Relaxed structures: InGaAl2O6

Biaxial strain was applied to InGaAl2O6 in the (0001) plane. Positive strain is tensile. The atoms and the rest of the lattice relaxed, so that the only stress is the imposed one.

InGaAl2O6 (R3), -1.2% biaxial strain in the (0001) plane, relaxed in PBEsol (VASP):
{"group": "R3", "cell": {"a": 4.96, "c": 13.454}, "sites": [["Al", "3a", 0, 0, 0.352], ["Al", "3a", 0, 0, 0.8475], ["Ga", "3a", 0, 0, 0.143], ["In", "3a", 0, 0, 0.6319], ["O", "9b", 0.0352, 0.6917, 0.423], ["O", "9b", 0.0712, 0.3512, 0.9189]]}

InGaAl2O6 (R3), -2.4% biaxial strain in the (0001) plane, relaxed in PBEsol (VASP):
{"group": "R3", "cell": {"a": 4.9, "c": 13.57}, "sites": [["Al", "3a", 0, 0, 0.1533], ["Al", "3a", 0, 0, 0.6484], ["Ga", "3a", 0, 0, 0.8562], ["In", "3a", 0, 0, 0.3671], ["O", "9b", 0.0098, 0.6415, 0.9105], ["O", "9b", 0.0169, 0.4052, 0.4145]]}

InGaAl2O6 (R3), -3.6% biaxial strain in the (0001) plane, relaxed in PBEsol (VASP):
{"group": "R3", "cell": {"a": 4.839, "c": 13.69}, "sites": [["Al", "3a", 0, 0, 0.1542], ["Al", "3a", 0, 0, 0.6489], ["Ga", "3a", 0, 0, 0.8554], ["In", "3a", 0, 0, 0.3662], ["O", "9b", 0.0093, 0.6413, 0.9105], ["O", "9b", 0.0158, 0.4058, 0.4146]]}

InGaAl2O6 (R3), -3.6% biaxial strain in the (0001) plane, other dimensions held, relaxed in PBEsol (VASP):
{"group": "R3", "cell": {"a": 4.839, "c": 13.352}, "sites": [["Al", "3a", 0, 0, 0.1538], ["Al", "3a", 0, 0, 0.6486], ["Ga", "3a", 0, 0, 0.8571], ["In", "3a", 0, 0, 0.3689], ["O", "9b", 0.0092, 0.6399, 0.9101], ["O", "9b", 0.0158, 0.4073, 0.4138]]}
